Relaxed structures: Mo3Si

In Mo3Si, one Si atom in 8 was replaced by Li, Fe or Cu. All runs used one cell of 32 atoms, in which the atoms and the lattice relaxed.

Mo3Si (Pm-3n), relaxed in r2SCAN+rVV10:
{"group": "Pm-3n", "cell": {"a": 4.875}, "sites": [["Mo", "6d", 0, 0.25, 0.5], ["Si", "2a", 0, 0, 0]]}

Mo3Si (Pm-3n), relaxed in HSE12:
{"group": "Pm-3n", "cell": {"a": 4.855}, "sites": [["Mo", "6d", 0, 0.25, 0.5], ["Si", "2a", 0, 0, 0]]}

Li substituting for Si in Mo3Si (Pm-3n), 1 in 8, relaxed in r2SCAN:
{"group": "Im-3", "cell": {"a": 9.766}, "sites": [["Li", "2a", 0, 0, 0], ["Mo", "24g", 0, 0.1248, 0.2503], ["Mo", "24g", 0, 0.3746, 0.2496], ["Si", "6b", 0, 0, 0.5], ["Si", "8c", 0.25, 0.25, 0.25]]}

Li substituting for Si in Mo3Si (Pm-3n), 1 in 8, relaxed in PBEsol:
{"group": "Im-3", "cell": {"a": 9.718}, "sites": [["Li", "2a", 0, 0, 0], ["Mo", "24g", 0, 0.1248, 0.2501], ["Mo", "24g", 0, 0.3745, 0.2495], ["Si", "6b", 0, 0, 0.5], ["Si", "8c", 0.25, 0.25, 0.25]]}

Li substituting for Si in Mo3Si (Pm-3n), 1 in 8, relaxed in r2SCAN+rVV10:
{"group": "Im-3", "cell": {"a": 9.746}, "sites": [["Li", "2a", 0, 0, 0], ["Mo", "24g", 0, 0.1248, 0.2502], ["Mo", "24g", 0, 0.3746, 0.2495], ["Si", "6b", 0, 0, 0.5], ["Si", "8c", 0.25, 0.25, 0.25]]}

Li substituting for Si in Mo3Si (Pm-3n), 1 in 8, relaxed in HSE06:
{"group": "Im-3", "cell": {"a": 9.716}, "sites": [["Li", "2a", 0, 0, 0], ["Mo", "24g", 0, 0.1247, 0.25], ["Mo", "24g", 0, 0.3745, 0.2496], ["Si", "6b", 0, 0, 0.5], ["Si", "8c", 0.25, 0.25, 0.25]]}

Li substituting for Si in Mo3Si (Pm-3n), 1 in 8, relaxed in HSE12:
{"group": "Im-3", "cell": {"a": 9.701}, "sites": [["Li", "2a", 0, 0, 0], ["Mo", "24g", 0, 0.1247, 0.2499], ["Mo", "24g", 0, 0.3745, 0.2496], ["Si", "6b", 0, 0, 0.5], ["Si", "8c", 0.25, 0.25, 0.25]]}

Fe substituting for Si in Mo3Si (Pm-3n), 1 in 8, spin-polarized, relaxed in r2SCAN:
{"group": "Im-3", "cell": {"a": 9.778}, "sites": [["Fe", "2a", 0, 0, 0], ["Mo", "24g", 0, 0.125, 0.2505], ["Mo", "24g", 0, 0.3747, 0.2489], ["Si", "6b", 0, 0, 0.5], ["Si", "8c", 0.25, 0.25, 0.25]]}

Fe substituting for Si in Mo3Si (Pm-3n), 1 in 8, spin-polarized, relaxed in PBEsol:
{"group": "Im-3", "cell": {"a": 9.723}, "sites": [["Fe", "2a", 0, 0, 0], ["Mo", "24g", 0, 0.1249, 0.2495], ["Mo", "24g", 0, 0.3747, 0.2489], ["Si", "6b", 0, 0, 0.5], ["Si", "8c", 0.25, 0.25, 0.25]]}

Fe substituting for Si in Mo3Si (Pm-3n), 1 in 8, spin-polarized, relaxed in r2SCAN+rVV10:
{"group": "Im-3", "cell": {"a": 9.757}, "sites": [["Fe", "2a", 0, 0, 0], ["Mo", "24g", 0, 0.125, 0.2505], ["Mo", "24g", 0, 0.3747, 0.2489], ["Si", "6b", 0, 0, 0.5], ["Si", "8c", 0.25, 0.25, 0.25]]}

Fe substituting for Si in Mo3Si (Pm-3n), 1 in 8, spin-polarized, relaxed in HSE06:
{"group": "Im-3", "cell": {"a": 9.735}, "sites": [["Fe", "2a", 0, 0, 0], ["Mo", "24g", 0, 0.1251, 0.2511], ["Mo", "24g", 0, 0.3748, 0.249], ["Si", "6b", 0, 0, 0.5], ["Si", "8c", 0.25, 0.25, 0.25]]}

Fe substituting for Si in Mo3Si (Pm-3n), 1 in 8, spin-polarized, relaxed in HSE12:
{"group": "Im-3", "cell": {"a": 9.722}, "sites": [["Fe", "2a", 0, 0, 0], ["Mo", "24g", 0, 0.1252, 0.2514], ["Mo", "24g", 0, 0.3748, 0.2491], ["Si", "6b", 0, 0, 0.5], ["Si", "8c", 0.25, 0.25, 0.25]]}

Cu substituting for Si in Mo3Si (Pm-3n), 1 in 8, relaxed in r2SCAN:
{"group": "Im-3", "cell": {"a": 9.767}, "sites": [["Cu", "2a", 0, 0, 0], ["Mo", "24g", 0, 0.1252, 0.2501], ["Mo", "24g", 0, 0.3748, 0.2499], ["Si", "6b", 0, 0, 0.5], ["Si", "8c", 0.25, 0.25, 0.25]]}

Cu substituting for Si in Mo3Si (Pm-3n), 1 in 8, relaxed in PBEsol:
{"group": "Im-3", "cell": {"a": 9.72}, "sites": [["Cu", "2a", 0, 0, 0], ["Mo", "24g", 0, 0.1252, 0.25], ["Mo", "24g", 0, 0.3748, 0.2499], ["Si", "6b", 0, 0, 0.5], ["Si", "8c", 0.25, 0.25, 0.25]]}

Cu substituting for Si in Mo3Si (Pm-3n), 1 in 8, relaxed in r2SCAN+rVV10:
{"group": "Im-3", "cell": {"a": 9.747}, "sites": [["Cu", "2a", 0, 0, 0], ["Mo", "24g", 0, 0.1252, 0.25], ["Mo", "24g", 0, 0.3748, 0.2498], ["Si", "6b", 0, 0, 0.5], ["Si", "8c", 0.25, 0.25, 0.25]]}

Cu substituting for Si in Mo3Si (Pm-3n), 1 in 8, relaxed in HSE06:
{"group": "Im-3", "cell": {"a": 9.72}, "sites": [["Cu", "2a", 0, 0, 0], ["Mo", "24g", 0, 0.1252, 0.2502], ["Mo", "24g", 0, 0.3748, 0.2499], ["Si", "6b", 0, 0, 0.5], ["Si", "8c", 0.25, 0.25, 0.25]]}

Cu substituting for Si in Mo3Si (Pm-3n), 1 in 8, relaxed in HSE12:
{"group": "Im-3", "cell": {"a": 9.706}, "sites": [["Cu", "2a", 0, 0, 0], ["Mo", "24g", 0, 0.1252, 0.2501], ["Mo", "24g", 0, 0.3748, 0.2499], ["Si", "6b", 0, 0, 0.5], ["Si", "8c", 0.25, 0.25, 0.25]]}
